Relaxed structures: Mg4Pt2GaSn

A uniaxial stress strained Mg4Pt2GaSn along [1-100]. Positive strain is tensile. The atoms and the rest of the lattice relaxed, so that the only stress is the imposed one.

Mg4Pt2GaSn (P-6m2), -0.5% uniaxial strain along [1-100], relaxed in r2SCAN (VASP):
{"group": "Amm2", "cell": {"a": 8.537, "b": 4.503, "c": 7.739}, "sites": [["Ga", "2a", 0, 0, 0.6674], ["Mg", "4c", 0.1627, 0, 0.3339], ["Mg", "4c", 0.3214, 0, 0.9998], ["Pt", "2a", 0, 0, 0.0011], ["Pt", "2b", 0.5, 0, 0.3315], ["Sn", "2b", 0.5, 0, 0.666]]}

Mg4Pt2GaSn (P-6m2), -0.5% uniaxial strain along [1-100], relaxed in PBEsol (VASP):
{"group": "Amm2", "cell": {"a": 8.504, "b": 4.498, "c": 7.728}, "sites": [["Ga", "2a", 0, 0, 0.6674], ["Mg", "4c", 0.1638, 0, 0.3339], ["Mg", "4c", 0.3214, 0, 0.9997], ["Pt", "2a", 0, 0, 0.0011], ["Pt", "2b", 0.5, 0, 0.3315], ["Sn", "2b", 0.5, 0, 0.666]]}

Mg4Pt2GaSn (P-6m2), +0.5% uniaxial strain along [1-100], relaxed in r2SCAN (VASP):
{"group": "Amm2", "cell": {"a": 8.531, "b": 4.477, "c": 7.817}, "sites": [["Ga", "2a", 0, 0, 0.3341], ["Mg", "4c", 0.1629, 0, 0.6672], ["Mg", "4c", 0.3214, 0, 0.9998], ["Pt", "2a", 0, 0, 0.0011], ["Pt", "2b", 0.5, 0, 0.6648], ["Sn", "2b", 0.5, 0, 0.3326]]}

Mg4Pt2GaSn (P-6m2), +0.5% uniaxial strain along [1-100], relaxed in PBEsol (VASP):
{"group": "Amm2", "cell": {"a": 8.498, "b": 4.47, "c": 7.806}, "sites": [["Ga", "2a", 0, 0, 0.3341], ["Mg", "4c", 0.164, 0, 0.6673], ["Mg", "4c", 0.3215, 0, 0.9997], ["Pt", "2a", 0, 0, 0.0012], ["Pt", "2b", 0.5, 0, 0.6648], ["Sn", "2b", 0.5, 0, 0.3326]]}

Mg4Pt2GaSn (P-6m2), +1% uniaxial strain along [1-100], relaxed in r2SCAN (VASP):
{"group": "Amm2", "cell": {"a": 8.528, "b": 4.463, "c": 7.855}, "sites": [["Ga", "2a", 0, 0, 0.3349], ["Mg", "4c", 0.163, 0, 0.6678], ["Mg", "4c", 0.3214, 0, 0.9996], ["Pt", "2a", 0, 0, 0.0023], ["Pt", "2b", 0.5, 0, 0.6629], ["Sn", "2b", 0.5, 0, 0.3319]]}

Mg4Pt2GaSn (P-6m2), +1% uniaxial strain along [1-100], relaxed in PBEsol (VASP):
{"group": "Amm2", "cell": {"a": 8.495, "b": 4.456, "c": 7.844}, "sites": [["Ga", "2a", 0, 0, 0.3348], ["Mg", "4c", 0.1641, 0, 0.6679], ["Mg", "4c", 0.3215, 0, 0.9995], ["Pt", "2a", 0, 0, 0.0023], ["Pt", "2b", 0.5, 0, 0.6629], ["Sn", "2b", 0.5, 0, 0.3319]]}

Mg4Pt2GaSn (P-6m2), +1% uniaxial strain along [1-100], other dimensions held, relaxed in r2SCAN (VASP):
{"group": "Amm2", "cell": {"a": 8.534, "b": 4.49, "c": 7.855}, "sites": [["Ga", "2a", 0, 0, 0.3344], ["Mg", "4c", 0.1631, 0, 0.6674], ["Mg", "4c", 0.3214, 0, 0.9997], ["Pt", "2a", 0, 0, 0.0014], ["Pt", "2b", 0.5, 0, 0.6643], ["Sn", "2b", 0.5, 0, 0.3324]]}

Mg4Pt2GaSn (P-6m2), +1% uniaxial strain along [1-100], other dimensions held, relaxed in PBEsol (VASP):
{"group": "Amm2", "cell": {"a": 8.501, "b": 4.484, "c": 7.844}, "sites": [["Ga", "2a", 0, 0, 0.3343], ["Mg", "4c", 0.1642, 0, 0.6674], ["Mg", "4c", 0.3215, 0, 0.9997], ["Pt", "2a", 0, 0, 0.0014], ["Pt", "2b", 0.5, 0, 0.6643], ["Sn", "2b", 0.5, 0, 0.3325]]}
